Computed properties of Co10Pd5Ni (Pm)

The starting structure is that of Co (P6_3/mmc), with 5/16 of the Co replaced by Pd and 1/16 of the Co replaced by Ni in one ordered arrangement.

We optimised the atoms and lattice with plane-wave PBEsol, keeping the symmetry. For comparison we relaxed it with the machine-learned potential SevenNet-0.

Computing times, on virtual CPUs of a shared Intel Xeon (Granite Rapids) server
Method | k-points | One run
PBEsol | 8×7×4 | 3.6 min on 16 CPUs
SevenNet-0 | n/a | under 1 s on 1 CPU
One run is the wall time to compute the 16-atom cell from scratch, at fixed geometry with those k-points, plus any analysis of its bands, orbitals and charges, which differs between methods.

The density of states is a broadened average over interpolated bands, and can be 20% or more from the value at the Fermi level itself. The spins were started parallel, and another order may lie lower. The k-mesh alone can make changes of about 3% in the density of states, so its trend here is hardly resolved.

The crystal is monoclinic (Pm). Its primitive cell in extended XYZ format, in Å:
16
Lattice="0.002 -4.4411 0 0 0 -5.1934 8.2444 0.0001 0" pbc="T T T"
Co 7.214 -2.958 -2.597
Co 5.209 -3.721 -1.4
Co 0.977 -3.734 -1.404
Co 5.209 -3.721 -3.794
Co 0.977 -3.734 -3.789
Co 7.202 -0.732 -1.407
Co 3.106 -0.719 -1.379
Co 7.202 -0.732 -3.786
Co 5.188 -1.447 -2.597
Co 3.106 -0.719 -3.814
Ni 0.988 -1.475 -2.597
Pd 3.096 -2.931 -2.597
Pd 7.218 -3.029 0
Pd 3.09 -3.044 0
Pd 5.157 -1.414 0
Pd 1.031 -1.416 0

Property | PBEsol | SevenNet-0
Formation energy (eV/atom) | 0.057 | 0.076
Spin moment per atom (μB) | 1.27 | n/a
Volume per atom (Å³) | 11.88 | 12.46
Bulk modulus (GPa) | n/a | 168
Density of states within 0.4 eV of E_F (states/eV per atom) | 0.95 | n/a

It has no band gap in PBEsol, and the states at the Fermi level are mainly Co d.

At 0 K, SevenNet-0 finds no imaginary vibration in a supercell of 64 atoms. In PBEsol it is unstable against its elements.